Computed properties of Mg2Si2GeO8 (C2)

Mg2Si2GeO8 was modelled from Mg2Ge3O8 (C2/m) by replacing 66.7% of the Ge by Sn in an ordered pattern, then replacing Sn by Si.

How was it computed?
We optimised the atoms and lattice with plane-wave r2SCAN in our DFT code, keeping the symmetry. We then ran the hybrid HSE06 (our DFT code) on the result. For comparison we relaxed it with PBEsol (our DFT code).

Computing times, on virtual CPUs of a shared AMD EPYC server
Method | k-points | One run
r2SCAN (our DFT code) | 5×5×5 | 53 s on 1 CPU
PBEsol (our DFT code) | 5×5×5 | 42 s on 1 CPU
r2SCAN+D3(BJ)-ATM (our DFT code) | 5×5×5 | 26 s on 1 CPU
HSE06 (our DFT code) | 3×3×3 | 39 s on 1 CPU
sX-LDA (VASP) | 3×3×3 | not given
HSE06+BSE (VASP) | 5×5×5 | not given
One run is the wall time to compute the 13-atom cell from scratch, at fixed geometry with those k-points, plus any analysis of its bands, orbitals and charges, which differs between methods. The time of a method with +BSE in its name includes its semilocal bands and screening, but not the run whose gap it borrows.

Where are the atoms?
The crystal is monoclinic (C2). Its primitive cell in POSCAR format:
Mg2Si2GeO8
1.0
5.0322 -2.7866 -0.2466
5.0322 2.7866 -0.2466
-1.3461 0 4.4233
O Mg Si Ge
8 2 2 1
Direct
0.0908 0.1105 0.4012
0.8895 0.9092 0.5988
0.4071 0.3766 0.5601
0.6234 0.5929 0.4399
0.8806 0.3278 0.8922
0.1087 0.6744 0.0893
0.6722 0.1194 0.1078
0.3256 0.8913 0.9107
0.2795 0.2776 0.8472
0.7224 0.7205 0.1528
0.9923 0.0077 0
0.7399 0.2601 0.5
0.2682 0.7318 0.5

Mg has 6 O at 2.02 to 2.23 Å; Si has 6 O at 1.74 to 1.87 Å; Ge has 6 O at 1.83 to 1.99 Å.

What does the calculation predict?
Property | r2SCAN | HSE06 | PBEsol
Band gap (eV) | 5.09 | 6.27 | 4.18
Formation energy (eV/atom) | −2.680 | n/a | −2.566
Volume per atom (Å³) | 9.40 | n/a | 9.48
Mean static permittivity | 9.3 | n/a | 9.8
Bulk modulus (GPa) | n/a | n/a | 170
Harmonic-mean electron mass (m_e) | 0.435 | n/a | 0.421

In r2SCAN the gap is indirect; the valence edge is mainly O p. Excitons were added by the Bethe-Salpeter equation (HSE06+BSE, in VASP), on PBEsol bands moved rigidly to the gap of HSE06. In tests, such excitons' binding energies lay up to 35% above those of published calculations. The ions are held still. In a polar crystal their screening weakens the real binding, at times severalfold if it is well under 1 eV. The equation's k-mesh and limited bands can put its refractive index 5% off, or 10% near the absorption edge. HSE06's gap is often 1 to 3 eV too narrow in a wide-gap crystal, and about 1 eV in a thin film, which puts the excitons too low by as much, and an index up to 15% too high. In HSE06+BSE, the lowest direct exciton's binding energy is 0.75 eV and the mean refractive index at 589 nm is 1.82. The binding energy counts from the smallest direct gap, and that exciton is dark or weak.

What is known of its stability?
At 0 K, r2SCAN finds no imaginary vibration at the zone centre.